Relaxed structures: La3Au3Bi4

Hydrostatic pressure was applied to La3Au3Bi4. The atoms and the lattice relaxed at each pressure.

La3Au3Bi4 (I-43d), relaxed in HSE06 (VASP):
{"group": "I-43d", "cell": {"a": 10.355}, "sites": [["Au", "12a", 0, 0.25, 0.375], ["Bi", "16c", 0.0867, 0.4133, 0.5867], ["La", "12b", 0, 0.25, 0.875]]}

La3Au3Bi4 (I-43d), relaxed in PBEsol (VASP):
{"group": "I-43d", "cell": {"a": 10.259}, "sites": [["Au", "12a", 0, 0.25, 0.375], ["Bi", "16c", 0.0884, 0.4116, 0.5884], ["La", "12b", 0, 0.25, 0.875]]}

La3Au3Bi4 (I-43d), at 0.5 GPa, relaxed in HSE06 (VASP):
{"group": "I-43d", "cell": {"a": 10.333}, "sites": [["Au", "12a", 0, 0.25, 0.375], ["Bi", "16c", 0.0869, 0.4131, 0.5869], ["La", "12b", 0, 0.25, 0.875]]}

La3Au3Bi4 (I-43d), at 0.5 GPa, relaxed in PBEsol (VASP):
{"group": "I-43d", "cell": {"a": 10.237}, "sites": [["Au", "12a", 0, 0.25, 0.375], ["Bi", "16c", 0.0886, 0.4114, 0.5886], ["La", "12b", 0, 0.25, 0.875]]}

La3Au3Bi4 (I-43d), at 0.5 GPa, relaxed in r2SCAN (VASP):
{"group": "I-43d", "cell": {"a": 10.371}, "sites": [["Au", "12a", 0, 0.25, 0.375], ["Bi", "16c", 0.0867, 0.4133, 0.5867], ["La", "12b", 0, 0.25, 0.875]]}

La3Au3Bi4 (I-43d), at 1 GPa, relaxed in HSE06 (VASP):
{"group": "I-43d", "cell": {"a": 10.311}, "sites": [["Au", "12a", 0, 0.25, 0.375], ["Bi", "16c", 0.0871, 0.4129, 0.5871], ["La", "12b", 0, 0.25, 0.875]]}

La3Au3Bi4 (I-43d), at 1 GPa, relaxed in PBEsol (VASP):
{"group": "I-43d", "cell": {"a": 10.216}, "sites": [["Au", "12a", 0, 0.25, 0.375], ["Bi", "16c", 0.0888, 0.4112, 0.5888], ["La", "12b", 0, 0.25, 0.875]]}

La3Au3Bi4 (I-43d), at 1 GPa, relaxed in r2SCAN (VASP):
{"group": "I-43d", "cell": {"a": 10.347}, "sites": [["Au", "12a", 0, 0.25, 0.375], ["Bi", "16c", 0.0869, 0.4131, 0.5869], ["La", "12b", 0, 0.25, 0.875]]}

La3Au3Bi4 (I-43d), at 2 GPa, relaxed in HSE06 (VASP):
{"group": "I-43d", "cell": {"a": 10.266}, "sites": [["Au", "12a", 0, 0.25, 0.375], ["Bi", "16c", 0.0875, 0.4125, 0.5875], ["La", "12b", 0, 0.25, 0.875]]}

La3Au3Bi4 (I-43d), at 2 GPa, relaxed in PBEsol (VASP):
{"group": "I-43d", "cell": {"a": 10.174}, "sites": [["Au", "12a", 0, 0.25, 0.375], ["Bi", "16c", 0.0892, 0.4108, 0.5892], ["La", "12b", 0, 0.25, 0.875]]}

La3Au3Bi4 (I-43d), at 2 GPa, relaxed in r2SCAN (VASP):
{"group": "I-43d", "cell": {"a": 10.303}, "sites": [["Au", "12a", 0, 0.25, 0.375], ["Bi", "16c", 0.0874, 0.4126, 0.5874], ["La", "12b", 0, 0.25, 0.875]]}
